Relaxed structures: Y2ZrP3

Films of Y2ZrP3 with (100) faces were cut to different thicknesses. Each has the bulk's composition, and bare surfaces. Indices refer to the conventional cell of the ordered crystal (I4/mmm). On the cubic axes of the simpler crystal in which Y and Zr aren't told apart, (100) is of the type {110}. The in-plane lattice was held at the bulk's, and all atoms relaxed.

Y2ZrP3 (I4/mmm), relaxed in PBEsol:
{"group": "I4/mmm", "cell": {"a": 3.869, "c": 16.361}, "sites": [["P", "2b", 0, 0, 0.5], ["P", "4e", 0, 0, 0.1618], ["Y", "4e", 0, 0, 0.3333], ["Zr", "2a", 0, 0, 0]]}

The (100) surface of Y2ZrP3 (I4/mmm), 3.9 Å film, relaxed in r2SCAN:
12
Lattice="16.5695 0 0 0 3.9194 0 0 0 14.9345" pbc="T T F"
P 0 1.96 6.078
Y 2.841 1.96 6.585
P 5.721 1.96 6.584
P 10.848 1.96 6.584
Y 13.728 1.96 6.585
Zr 8.285 1.96 7.299
Zr 0 0 7.636
Y 5.444 0 8.35
Y 11.126 0 8.35
P 2.563 0 8.35
P 14.006 0 8.35
P 8.285 0 8.856

The (100) surface of Y2ZrP3 (I4/mmm), 3.9 Å film, relaxed in PBEsol:
12
Lattice="16.3611 0 0 0 3.8688 0 0 0 14.9345" pbc="T T F"
P 0 1.934 6.086
Y 2.807 1.934 6.58
P 5.645 1.934 6.582
P 10.717 1.934 6.582
Y 13.554 1.934 6.58
Zr 8.181 1.934 7.282
Zr 0 0 7.653
P 2.536 0 8.353
Y 5.373 0 8.354
Y 10.988 0 8.354
P 13.825 0 8.353
P 8.181 0 8.848

The (100) surface of Y2ZrP3 (I4/mmm), 5.8 Å film, relaxed in r2SCAN:
18
Lattice="16.5695 0 0 0 3.9194 0 0 0 16.8689" pbc="T T F"
P 5.694 1.96 6.353
P 10.876 1.96 6.353
P 0 1.96 6.532
Y 2.8 1.96 6.576
Y 13.769 1.96 6.576
Zr 8.285 1.96 6.795
Zr 0 0 8.434
P 2.718 0 8.434
Y 5.539 0 8.434
P 8.285 0 8.434
Y 11.031 0 8.434
P 13.851 0 8.434
Zr 8.285 1.96 10.074
P 0 1.96 10.336
Y 2.8 1.96 10.293
Y 13.769 1.96 10.293
P 5.694 1.96 10.516
P 10.876 1.96 10.516

The (100) surface of Y2ZrP3 (I4/mmm), 5.8 Å film, relaxed in PBEsol:
18
Lattice="16.3611 0 0 0 3.8688 0 0 0 16.8689" pbc="T T F"
P 5.613 1.934 6.363
P 10.748 1.934 6.363
P 0 1.934 6.541
Y 2.768 1.934 6.59
Y 13.594 1.934 6.59
Zr 8.181 1.934 6.804
Zr 0 0 8.434
P 2.68 0 8.434
Y 5.464 0 8.434
P 8.181 0 8.434
Y 10.897 0 8.434
P 13.681 0 8.434
Zr 8.181 1.934 10.065
P 0 1.934 10.328
Y 2.768 1.934 10.279
Y 13.594 1.934 10.279
P 5.613 1.934 10.505
P 10.748 1.934 10.505

The (100) surface of Y2ZrP3 (I4/mmm), 7.7 Å film, relaxed in r2SCAN:
24
Lattice="16.5695 0 0 0 3.9194 0 0 0 18.8034" pbc="T T F"
P 0 1.96 6.378
P 5.732 1.96 6.402
P 10.837 1.96 6.402
Y 2.792 1.96 6.554
Y 13.778 1.96 6.554
Zr 8.285 1.96 7.007
Zr 0 0 8.25
P 2.712 0 8.347
P 13.858 0 8.347
Y 5.533 0 8.352
Y 11.036 0 8.352
P 8.285 0 8.666
P 0 1.96 10.137
Y 2.752 1.96 10.451
P 5.573 1.96 10.456
P 10.997 1.96 10.456
Y 13.818 1.96 10.451
Zr 8.285 1.96 10.554
Zr 0 0 11.797
Y 5.493 0 12.25
Y 11.076 0 12.25
P 2.552 0 12.402
P 8.285 0 12.426
P 14.017 0 12.402

The (100) surface of Y2ZrP3 (I4/mmm), 7.7 Å film, relaxed in PBEsol:
24
Lattice="16.3611 0 0 0 3.8688 0 0 0 18.8034" pbc="T T F"
P 0 1.934 6.394
P 5.657 1.934 6.421
P 10.704 1.934 6.421
Y 2.757 1.934 6.58
Y 13.604 1.934 6.58
Zr 8.181 1.934 7.034
Zr 0 0 8.26
P 2.677 0 8.371
Y 5.46 0 8.377
Y 10.901 0 8.377
P 13.684 0 8.371
P 8.181 0 8.691
P 0 1.934 10.113
Y 2.721 1.934 10.427
P 5.503 1.934 10.432
P 10.858 1.934 10.432
Y 13.641 1.934 10.427
Zr 8.181 1.934 10.543
Zr 0 0 11.769
Y 5.423 0 12.224
Y 10.938 0 12.224
P 2.524 0 12.382
P 8.181 0 12.41
P 13.837 0 12.382

The (100) surface of Y2ZrP3 (I4/mmm), 9.7 Å film, relaxed in r2SCAN:
30
Lattice="16.5695 0 0 0 3.9194 0 0 0 20.7379" pbc="T T F"
P 5.728 1.96 6.33
P 10.842 1.96 6.33
P 0 1.96 6.525
Y 2.801 1.96 6.57
Y 13.768 1.96 6.57
Zr 8.285 1.96 6.896
Zr 0 0 8.379
P 2.702 0 8.37
Y 5.527 0 8.352
Y 11.042 0 8.352
P 13.867 0 8.37
P 8.285 0 8.526
P 0 1.96 10.369
Y 2.764 1.96 10.369
P 5.591 1.96 10.369
Zr 8.285 1.96 10.369
P 10.979 1.96 10.369
Y 13.805 1.96 10.369
P 8.285 0 12.212
Zr 0 0 12.359
P 2.702 0 12.368
Y 5.527 0 12.385
Y 11.042 0 12.385
P 13.867 0 12.368
Zr 8.285 1.96 13.842
P 0 1.96 14.212
Y 2.801 1.96 14.168
Y 13.768 1.96 14.168
P 5.728 1.96 14.407
P 10.842 1.96 14.407

The (100) surface of Y2ZrP3 (I4/mmm), 9.7 Å film, relaxed in PBEsol:
30
Lattice="16.3611 0 0 0 3.8688 0 0 0 20.7379" pbc="T T F"
P 5.646 1.934 6.359
P 10.715 1.934 6.359
P 0 1.934 6.563
Y 2.759 1.934 6.607
Y 13.602 1.934 6.607
Zr 8.181 1.934 6.929
Zr 0 0 8.423
P 2.669 0 8.4
Y 5.452 0 8.384
Y 10.909 0 8.384
P 13.692 0 8.4
P 8.181 0 8.553
P 0 1.934 10.369
Y 2.728 1.934 10.369
P 5.518 1.934 10.369
Zr 8.181 1.934 10.369
P 10.843 1.934 10.369
Y 13.633 1.934 10.369
P 8.181 0 12.185
Zr 0 0 12.314
P 2.669 0 12.338
P 13.692 0 12.338
Y 5.452 0 12.354
Y 10.909 0 12.354
Zr 8.181 1.934 13.809
Y 2.759 1.934 14.131
Y 13.602 1.934 14.131
P 0 1.934 14.175
P 5.646 1.934 14.379
P 10.715 1.934 14.379
